Triclinic ZnHgGe2P3As from first principles

ZnHgGe2P3As was modelled from Hg2Ge2P3As (C2) by replacing 50% of the Hg by Zn in an ordered pattern.

Method
GPAW relaxed the cell in PBEsol, with GPAW's PBE PAW data sets, plane waves to 500 eV, Gaussian smearing of 0.02 eV. A copy was also relaxed with the hybrid HSE06 (VASP) and the machine-learned potential SevenNet-l3i5+D3(BJ).

Computing times, on virtual CPUs of a shared Intel Xeon server
Method | k-points | One run
PBEsol (GPAW) | 5×5×5 | 9.5 min on 2 CPUs
r2SCAN (GPAW) | 5×5×5 | 13 min on 8 CPUs
HSE12 (VASP) | 3×3×3 | not given
HSE06 (VASP) | 3×3×3 | not given
SevenNet-l3i5+D3(BJ) | n/a | under 1 s on 1 CPU
One run is the wall time to compute the 8-atom cell from scratch, at fixed geometry with those k-points, plus any analysis of its bands, orbitals and charges, which differs between methods. Semilocal runs correct the energies, forces and stresses of HSE12 (VASP) and HSE06 (VASP) for a coarse k-mesh, and a single run's time leaves them out.

Spin-orbit coupling is left out of the properties listed below, though the crystal holds Hg. The formation energy's elemental references include orthorhombic P. The HSE06 k-mesh is coarse, which can put its gap about 0.1 eV off.

Structure
The crystal is triclinic (P1). Its primitive cell in POSCAR format:
ZnHgGe2P3As
1.0
6.1449 -2.7968 0.051
6.1509 2.81 0.0508
-2.5955 -0.003 5.0017
P Ge As Zn Hg
3 2 1 1 1
Direct
0.752 0.2592 0.5177
0.0198 0.4692 0.261
0.4954 0.9952 0.7279
0.6411 0.6112 0.3802
0.389 0.3587 0.6198
0.2729 0.7378 0.9929
0.1311 0.1284 0.8693
0.8705 0.8686 0.1313

Properties
Property | PBEsol | HSE06 | SevenNet-l3i5+D3(BJ)
Band gap (eV) | 0.49 | 1.36 | n/a
Formation energy (eV/atom) | −0.086 | −0.134 | −0.048
Volume per atom (Å³) | 21.64 | 21.84 | 21.79
Bulk modulus (GPa) | 76 | n/a | 73
Harmonic-mean electron mass (m_e) | 0.045 | 0.086 | n/a
Harmonic-mean hole mass (m_e) | n/a | 0.20 | n/a

In PBEsol the gap is direct. TM in the program VASP has no result, as its relaxation didn't settle in 14 steps.

Stability
At 0 K, PBEsol finds no imaginary vibration at the zone centre. Its PBEsol energy of mixing from Hg2Ge2P3As and Zn2Ge2P3As in the C2 structure is +7 meV/atom.